Relaxed structures: BaRh3Ge2

In BaRh3Ge2, one Ba atom in 6 was replaced by Sr, Y or La. All runs used one cell of 36 atoms, in which the atoms and the lattice relaxed.

BaRh3Ge2 (P6/mmm), relaxed in HISS (our DFT code):
{"group": "P6/mmm", "cell": {"a": 5.857, "c": 3.619}, "sites": [["Ba", "1a", 0, 0, 0], ["Ge", "2c", "1/3", "2/3", 0], ["Rh", "3g", 0, 0.5, 0.5]]}

Sr substituting for Ba in BaRh3Ge2 (P6/mmm), 1 in 6, relaxed in r2SCAN (our DFT code):
{"group": "R-3m", "cell": {"a": 10.136, "c": 22.067}, "sites": [["Ba", "3b", 0, 0, 0.5], ["Ba", "6c", 0, 0, 0.167], ["Ba", "6c", 0, 0, 0.3332], ["Ge", "18f", 0, 0.3298, 0], ["Ge", "18g", 0, 0.332, 0.5], ["Rh", "18h", 0.0005, 0.5003, 0.0823], ["Rh", "18h", 0.0024, 0.5012, 0.75], ["Rh", "18h", 0.0028, 0.5014, 0.5829], ["Sr", "3a", 0, 0, 0]]}

Sr substituting for Ba in BaRh3Ge2 (P6/mmm), 1 in 6, relaxed in PBEsol (our DFT code):
{"group": "R-3m", "cell": {"a": 10.011, "c": 22.1}, "sites": [["Ba", "3b", 0, 0, 0.5], ["Ba", "6c", 0, 0, 0.1671], ["Ba", "6c", 0, 0, 0.3335], ["Ge", "18f", 0, 0.3303, 0], ["Ge", "18g", 0, 0.3322, 0.5], ["Rh", "18h", 0.0003, 0.5002, 0.0825], ["Rh", "18h", 0.0021, 0.501, 0.75], ["Rh", "18h", 0.0023, 0.5012, 0.583], ["Sr", "3a", 0, 0, 0]]}

Sr substituting for Ba in BaRh3Ge2 (P6/mmm), 1 in 6, relaxed in HSE06 (our DFT code):
{"group": "R-3m", "cell": {"a": 10.123, "c": 21.895}, "sites": [["Ba", "3b", 0, 0, 0.5], ["Ba", "6c", 0, 0, 0.1667], ["Ba", "6c", 0, 0, 0.3331], ["Ge", "18f", 0, 0.3298, 0], ["Ge", "18g", 0, 0.3318, 0.5], ["Rh", "18h", 0.0005, 0.5003, 0.0823], ["Rh", "18h", 0.002, 0.501, 0.75], ["Rh", "18h", 0.0024, 0.5012, 0.5827], ["Sr", "3a", 0, 0, 0]]}

Sr substituting for Ba in BaRh3Ge2 (P6/mmm), 1 in 6, relaxed in HISS (our DFT code):
{"group": "R-3m", "cell": {"a": 10.111, "c": 21.736}, "sites": [["Ba", "3b", 0, 0, 0.5], ["Ba", "6c", 0, 0, 0.1668], ["Ba", "6c", 0, 0, 0.3332], ["Ge", "18f", 0, 0.3297, 0], ["Ge", "18g", 0, 0.3317, 0.5], ["Rh", "18h", 0.0006, 0.5003, 0.0822], ["Rh", "18h", 0.002, 0.501, 0.75], ["Rh", "18h", 0.0024, 0.5012, 0.5826], ["Sr", "3a", 0, 0, 0]]}

Y substituting for Ba in BaRh3Ge2 (P6/mmm), 1 in 6, relaxed in r2SCAN (our DFT code):
{"group": "R-3m", "cell": {"a": 10.076, "c": 22.162}, "sites": [["Ba", "3b", 0, 0, 0.5], ["Ba", "6c", 0, 0, 0.1696], ["Ba", "6c", 0, 0, 0.3339], ["Ge", "18f", 0, 0.329, 0], ["Ge", "18g", 0, 0.3323, 0.5], ["Rh", "18h", 0.0011, 0.5005, 0.0823], ["Rh", "18h", 0.0083, 0.5042, 0.7495], ["Rh", "18h", 0.0093, 0.5046, 0.5836], ["Y", "3a", 0, 0, 0]]}

Y substituting for Ba in BaRh3Ge2 (P6/mmm), 1 in 6, relaxed in PBEsol (our DFT code):
{"group": "R-3m", "cell": {"a": 9.955, "c": 22.188}, "sites": [["Ba", "3b", 0, 0, 0.5], ["Ba", "6c", 0, 0, 0.1694], ["Ba", "6c", 0, 0, 0.334], ["Ge", "18f", 0, 0.3298, 0], ["Ge", "18g", 0, 0.3325, 0.5], ["Rh", "18h", 0.0008, 0.5004, 0.0825], ["Rh", "18h", 0.0078, 0.5039, 0.7495], ["Rh", "18h", 0.0086, 0.5043, 0.5836], ["Y", "3a", 0, 0, 0]]}

Y substituting for Ba in BaRh3Ge2 (P6/mmm), 1 in 6, relaxed in HSE06 (our DFT code):
{"group": "R-3m", "cell": {"a": 10.057, "c": 22.011}, "sites": [["Ba", "3b", 0, 0, 0.5], ["Ba", "6c", 0, 0, 0.1691], ["Ba", "6c", 0, 0, 0.3339], ["Ge", "18f", 0, 0.3292, 0], ["Ge", "18g", 0, 0.3323, 0.5], ["Rh", "18h", 0.0009, 0.5005, 0.0822], ["Rh", "18h", 0.0076, 0.5038, 0.7496], ["Rh", "18h", 0.0084, 0.5042, 0.5834], ["Y", "3a", 0, 0, 0]]}

Y substituting for Ba in BaRh3Ge2 (P6/mmm), 1 in 6, relaxed in HISS (our DFT code):
{"group": "R-3m", "cell": {"a": 10.043, "c": 21.859}, "sites": [["Ba", "3b", 0, 0, 0.5], ["Ba", "6c", 0, 0, 0.1693], ["Ba", "6c", 0, 0, 0.334], ["Ge", "18f", 0, 0.3287, 0], ["Ge", "18g", 0, 0.3319, 0.5], ["Rh", "18h", 0.001, 0.5005, 0.082], ["Rh", "18h", 0.0074, 0.5037, 0.7497], ["Rh", "18h", 0.0081, 0.5041, 0.5832], ["Y", "3a", 0, 0, 0]]}

Y substituting for Ba in BaRh3Ge2 (P6/mmm), 1 in 6, relaxed in optB88-vdW (CP2K):
{"group": "R-3m", "cell": {"a": 10.199, "c": 22.655}, "sites": [["Ba", "3b", 0, 0, 0.5], ["Ba", "6c", 0, 0, 0.1689], ["Ba", "6c", 0, 0, 0.3336], ["Ge", "18f", 0, 0.33, 0], ["Ge", "18g", 0, 0.3327, 0.5], ["Rh", "18h", 0.001, 0.5005, 0.0828], ["Rh", "18h", 0.0104, 0.5052, 0.7491], ["Rh", "18h", 0.0116, 0.5058, 0.5842], ["Y", "3a", 0, 0, 0]]}

La substituting for Ba in BaRh3Ge2 (P6/mmm), 1 in 6, relaxed in r2SCAN (our DFT code):
{"group": "R-3m", "cell": {"a": 10.106, "c": 22.158}, "sites": [["Ba", "3b", 0, 0, 0.5], ["Ba", "6c", 0, 0, 0.1695], ["Ba", "6c", 0, 0, 0.334], ["Ge", "18f", 0, 0.3317, 0], ["Ge", "18g", 0, 0.333, 0.5], ["La", "3a", 0, 0, 0], ["Rh", "18h", 0.0006, 0.5003, 0.0829], ["Rh", "18h", 0.0061, 0.5031, 0.7496], ["Rh", "18h", 0.0067, 0.5033, 0.5837]]}

La substituting for Ba in BaRh3Ge2 (P6/mmm), 1 in 6, relaxed in PBEsol (our DFT code):
{"group": "R-3m", "cell": {"a": 9.982, "c": 22.18}, "sites": [["Ba", "3b", 0, 0, 0.5], ["Ba", "6c", 0, 0, 0.1693], ["Ba", "6c", 0, 0, 0.3341], ["Ge", "18f", 0, 0.3323, 0], ["Ge", "18g", 0, 0.3332, 0.5], ["La", "3a", 0, 0, 0], ["Rh", "18h", 0.0005, 0.5002, 0.0831], ["Rh", "18h", 0.0058, 0.5029, 0.7496], ["Rh", "18h", 0.0062, 0.5031, 0.5838]]}

La substituting for Ba in BaRh3Ge2 (P6/mmm), 1 in 6, relaxed in HSE06 (our DFT code):
{"group": "R-3m", "cell": {"a": 10.082, "c": 22.015}, "sites": [["Ba", "3b", 0, 0, 0.5], ["Ba", "6c", 0, 0, 0.1695], ["Ba", "6c", 0, 0, 0.334], ["Ge", "18f", 0, 0.3317, 0], ["Ge", "18g", 0, 0.333, 0.5], ["La", "3a", 0, 0, 0], ["Rh", "18h", 0.0006, 0.5003, 0.0828], ["Rh", "18h", 0.0058, 0.5029, 0.7497], ["Rh", "18h", 0.0063, 0.5032, 0.5836]]}

La substituting for Ba in BaRh3Ge2 (P6/mmm), 1 in 6, relaxed in HISS (our DFT code):
{"group": "R-3m", "cell": {"a": 10.07, "c": 21.863}, "sites": [["Ba", "3b", 0, 0, 0.5], ["Ba", "6c", 0, 0, 0.1694], ["Ba", "6c", 0, 0, 0.3341], ["Ge", "18f", 0, 0.3314, 0], ["Ge", "18g", 0, 0.3328, 0.5], ["La", "3a", 0, 0, 0], ["Rh", "18h", 0.0006, 0.5003, 0.0827], ["Rh", "18h", 0.0055, 0.5028, 0.7497], ["Rh", "18h", 0.006, 0.503, 0.5835]]}
